Relaxed structures: Mo2CuNiAl8

One point defect at a time was put into Mo2CuNiAl8: Mo vacancy (next to 8 Al and 2 Ni); Ni-on-Mo antisite (next to 8 Al and 2 Cu); Cu-on-Mo antisite (next to 8 Al and 2 Cu). The perfect cell has 24 atoms. Its lattice was held, and the atoms relaxed.

A neutral Mo vacancy (next to 8 Al and 2 Ni) in Mo2CuNiAl8 (P4/mmm), 24-atom cell, relaxed in PBEsol:
{"group": "I4/mmm", "cell": {"a": 8.632, "c": 11.038}, "sites": [["Al", "16n", 0, 0.2408, 0.1251], ["Al", "16n", 0, 0.2464, 0.3721], ["Cu", "4c", 0, 0.5, 0], ["Mo", "2b", 0, 0, 0.5], ["Mo", "4d", 0, 0.5, 0.25], ["Ni", "4e", 0, 0, 0.2465]]}

A neutral Ni-on-Mo antisite (next to 8 Al and 2 Cu) in Mo2CuNiAl8 (P4/mmm), 24-atom cell, relaxed in PBEsol:
{"group": "I4/mmm", "cell": {"a": 8.632, "c": 11.038}, "sites": [["Al", "16n", 0, 0.2514, 0.3755], ["Al", "16n", 0, 0.2523, 0.121], ["Cu", "4e", 0, 0, 0.2444], ["Mo", "2b", 0, 0, 0.5], ["Mo", "4d", 0, 0.5, 0.25], ["Ni", "2a", 0, 0, 0], ["Ni", "4c", 0, 0.5, 0]]}

A neutral Cu-on-Mo antisite (next to 8 Al and 2 Cu) in Mo2CuNiAl8 (P4/mmm), 24-atom cell, relaxed in PBEsol:
{"group": "I4/mmm", "cell": {"a": 8.632, "c": 11.038}, "sites": [["Al", "16n", 0, 0.2509, 0.3754], ["Al", "16n", 0, 0.2545, 0.1224], ["Cu", "2a", 0, 0, 0], ["Cu", "4e", 0, 0, 0.2428], ["Mo", "2b", 0, 0, 0.5], ["Mo", "4d", 0, 0.5, 0.25], ["Ni", "4c", 0, 0.5, 0]]}
